Relaxed structures: Ga2SeS

The amount of Br in Ga2SeS was varied, by putting it in place of one S atom in cells of 32 and 16 atoms. In each cell the atoms and the lattice relaxed.

Ga2SeS (P-6m2), relaxed in rev-vdW-DF2 (VASP):
{"group": "P-6m2", "cell": {"a": 3.696, "c": 15.811}, "sites": [["Ga", "2g", 0, 0, 0.4227], ["Ga", "2i", "2/3", "1/3", 0.0777], ["S", "2g", 0, 0, 0.144], ["Se", "2i", "2/3", "1/3", 0.3454]]}

Br substituting for S in Ga2SeS (P-6m2), 12.5% Br, spin-polarized, relaxed in rev-vdW-DF2 (VASP):
{"group": "P3m1", "cell": {"a": 7.45, "c": 15.809}, "sites": [["Br", "1a", 0, 0, 0.8575], ["Ga", "1a", 0, 0, 0.4213], ["Ga", "1a", 0, 0, 0.5762], ["Ga", "1b", "1/3", "2/3", 0.0777], ["Ga", "1b", "1/3", "2/3", 0.9211], ["Ga", "3d", 0.3381, 0.169, 0.0808], ["Ga", "3d", 0.3859, 0.193, 0.9283], ["Ga", "3d", 0.5, 0, 0.4215], ["Ga", "3d", 0.5001, 0.0002, 0.5762], ["S", "1a", 0, 0, 0.142], ["S", "3d", 0.0026, 0.5013, 0.1453], ["S", "3d", 0.0041, 0.502, 0.8523], ["Se", "1b", "1/3", "2/3", 0.3452], ["Se", "1b", "1/3", "2/3", 0.6526], ["Se", "3d", 0.3333, 0.1666, 0.6527], ["Se", "3d", 0.3334, 0.1667, 0.345]]}

Br substituting for S in Ga2SeS (P-6m2), 25% Br, relaxed in rev-vdW-DF2 (VASP):
16
Lattice="3.7141 -0.0142 0.0513 -1.8693 3.2097 0.0484 0.4965 0.8276 32.0302" pbc="T T T"
Ga 1.81 3.173 1.283
S -0.061 2.09 2.276
Se 1.73 3.093 5.511
Ga -0.145 2.008 6.676
Ga -0.18 1.954 9.123
Se 1.661 2.983 10.392
Br -0.216 1.828 13.562
Ga 1.769 2.76 15.358
Ga 0.688 1.188 17.433
S 0.637 3.313 18.592
Se 0.643 1.06 21.658
Ga 0.612 3.17 22.924
Ga 0.58 3.109 25.37
Se 0.576 0.943 26.538
S 0.5 3.018 29.763
Ga 0.498 0.856 30.756
